Monoclinic Cd3Hg3TeS3Se2 from first principles

This crystal was derived from Cd3Zn3S4Se2 (Cm; itself made from ZnS by substitution) by replacing 25% of the S by Te in an ordered pattern, then replacing Zn by Hg.

Method
r2SCAN: meta-GGA DFT (our DFT code), gave the structure
HSE06: hybrid DFT (VASP), at the r2SCAN geometry
PBEsol: plane-wave DFT (our DFT code), relaxed for itself

Computing times, on virtual CPUs of a shared Intel Xeon server
Method | k-points | One run
r2SCAN (our DFT code) | 8×4×8 | 2.5 min on 16 CPUs
PBEsol (our DFT code) | 8×4×8 | 3.1 min on 8 CPUs
r2SCAN+D3(BJ) (our DFT code) | 8×4×8 | 5.6 min on 8 CPUs
revM06 (VASP) | 4×2×4 | not given
HSE06 (VASP) | 4×2×4 | not given
One run is the wall time to compute the 12-atom cell from scratch, at fixed geometry with those k-points, plus any analysis of its bands, orbitals and charges, which differs between methods.

Spin-orbit coupling is left out of the properties listed below, though the crystal holds Hg and Te. The formation energy's elemental references include the S8 molecule.

Structure
data_Cd3Hg3TeS3Se2
_symmetry_space_group_name_H-M 'Cm'
_symmetry_Int_Tables_number 8
_cell_length_a 18.711
_cell_length_b 4.321
_cell_length_c 8.628
_cell_angle_alpha 90
_cell_angle_beta 103.25
_cell_angle_gamma 90
loop_
_atom_site_label
_atom_site_fract_x
_atom_site_fract_y
_atom_site_fract_z
Te1 0.2526 0 0.8763
S1 0.5787 0 0.5305
S2 0.923 0 0.7021
S3 0.9177 0 0.2186
Hg1 0.9915 0 0.9987
Hg2 0.3441 0 0.6628
Hg3 0.6552 0 0.8189
Se1 0.2495 0 0.3767
Se2 0.5779 0 0.0439
Cd1 0.6649 0 0.3377
Cd2 0.003 0 0.4976
Cd3 0.3419 0 0.1862

Properties
Property | Method and value
Band gap (eV) | r2SCAN gives 0.04, HSE06 gives 0.48, PBEsol gives 0.00
Formation energy (eV/atom) | r2SCAN gives −0.487, PBEsol gives −0.374
Volume per atom (Å³) | r2SCAN gives 28.29, PBEsol gives 27.55

The r2SCAN gap is so narrow that the bands may be crossed or inverted. revM06 typically makes a semiconductor's gap 1.3 eV too wide. The hybrid revM06 in the program VASP disagrees on the band gap, giving 1.80 eV.

Stability
At 0 K, the machine-learned potential SevenNet-l3i5 finds no imaginary vibration in a supercell of 24 atoms.